Relaxed structures: Ti2VCN2

Films of Ti2VCN2 with (010) faces were cut to different thicknesses. Each has the bulk's composition, and bare surfaces. Indices refer to the conventional cell of the ordered crystal (Immm). The in-plane lattice was held at the bulk's, and all atoms relaxed.

The (010) surface of Ti2VCN2 (Immm), 4.2 Å film, relaxed in PBEsol (Quantum ESPRESSO):
12
Lattice="8.9181 0 0 0 2.9684 0 0 0 15.0762" pbc="T T F"
C 4.459 0 6.397
N 1.429 0 6.521
N 7.489 0 6.521
Ti 2.923 1.484 6.539
Ti 5.995 1.484 6.539
V 0 1.484 6.716
V 4.459 0 8.36
Ti 1.536 0 8.537
Ti 7.382 0 8.537
N 3.03 1.484 8.556
N 5.888 1.484 8.556
C 0 1.484 8.68

The (010) surface of Ti2VCN2 (Immm), 6.2 Å film, relaxed in PBEsol (Quantum ESPRESSO):
18
Lattice="8.9181 0 0 0 2.9684 0 0 0 17.1524" pbc="T T F"
N 1.432 0 6.441
C 4.459 0 6.429
N 7.486 0 6.441
Ti 2.956 1.484 6.592
Ti 5.962 1.484 6.592
V 0 1.484 6.685
Ti 1.498 0 8.576
V 4.459 0 8.576
Ti 7.42 0 8.576
C 0 1.484 8.576
N 2.994 1.484 8.576
N 5.924 1.484 8.576
V 0 1.484 10.468
Ti 2.956 1.484 10.56
Ti 5.962 1.484 10.56
N 1.432 0 10.712
C 4.459 0 10.724
N 7.486 0 10.712

The (010) surface of Ti2VCN2 (Immm), 8.3 Å film, relaxed in PBEsol (Quantum ESPRESSO):
24
Lattice="8.9181 0 0 0 2.9684 0 0 0 19.2286" pbc="T T F"
C 4.459 0 6.421
N 1.431 0 6.474
N 7.487 0 6.474
Ti 2.957 1.484 6.581
Ti 5.961 1.484 6.581
V 0 1.484 6.708
N 2.989 1.484 8.521
N 5.929 1.484 8.521
Ti 1.477 0 8.621
V 4.459 0 8.642
Ti 7.441 0 8.621
C 0 1.484 8.594
C 4.459 0 10.635
V 0 1.484 10.586
Ti 2.982 1.484 10.607
Ti 5.936 1.484 10.607
N 1.47 0 10.707
N 7.448 0 10.707
V 4.459 0 12.52
Ti 1.502 0 12.647
Ti 7.416 0 12.647
C 0 1.484 12.807
N 3.028 1.484 12.755
N 5.89 1.484 12.755
